Tetragonal Ga5As2Bi3 from first principles

This crystal was modelled from Ga5As2Sb3 (I-4m2; itself made from GaSb by substitution) by replacing Sb by Bi.

We optimised the atoms and lattice with plane-wave r2SCAN in VASP, keeping the symmetry. For comparison we relaxed it with PBEsol (VASP) and the machine-learned potential PET-MAD-S 1.6.

Computing times, on virtual CPUs of a shared Intel Xeon server
Method | k-points | One run
r2SCAN (VASP) | 7×7×7 | 3.4 min on 6 CPUs
PBEsol (VASP) | 7×7×7 | 4.1 min on 2 CPUs
r2SCAN-L (VASP) | 7×7×7 | 7.6 min on 4 CPUs
rSCAN (VASP) | 7×7×7 | 11 min on 2 CPUs
HSE06 (VASP) | 4×4×4 | 23 min on 16 CPUs
PET-MAD-S 1.6 | n/a | under 1 s on 1 CPU
One run is the wall time to compute the 10-atom cell from scratch, at fixed geometry with those k-points, plus any analysis of its bands, orbitals and charges, which differs between methods.

The density of states is a broadened average over interpolated bands, and can be 20% or more from the value at the Fermi level itself.

data_Ga5As2Bi3
_symmetry_space_group_name_H-M 'I-4m2'
_symmetry_Int_Tables_number 119
_cell_length_a 4.296
_cell_length_b 4.296
_cell_length_c 30.395
_cell_angle_alpha 90
_cell_angle_beta 90
_cell_angle_gamma 90
loop_
_atom_site_label
_atom_site_fract_x
_atom_site_fract_y
_atom_site_fract_z
Ga1 0 0 0.3042
Ga2 0 0 0.0878
Ga3 0 0 0.5
As1 0.5 0 0.0438
Bi1 0.5 0 0.25
Bi2 0 0.5 0.142

Method | Formation energy (eV/atom) | Volume per atom (Å³) | Bulk modulus (GPa) | Density of states at E_F (states/eV per atom)
r2SCAN | −0.140 | 28.05 | n/a | 0.04
PBEsol | −0.043 | 27.86 | n/a | 0.09
PET-MAD-S 1.6 | −0.147 | 28.15 | 50 | n/a

It has no band gap in r2SCAN.

At 0 K, PET-MAD-S 1.6 finds no imaginary vibration in a supercell of 40 atoms.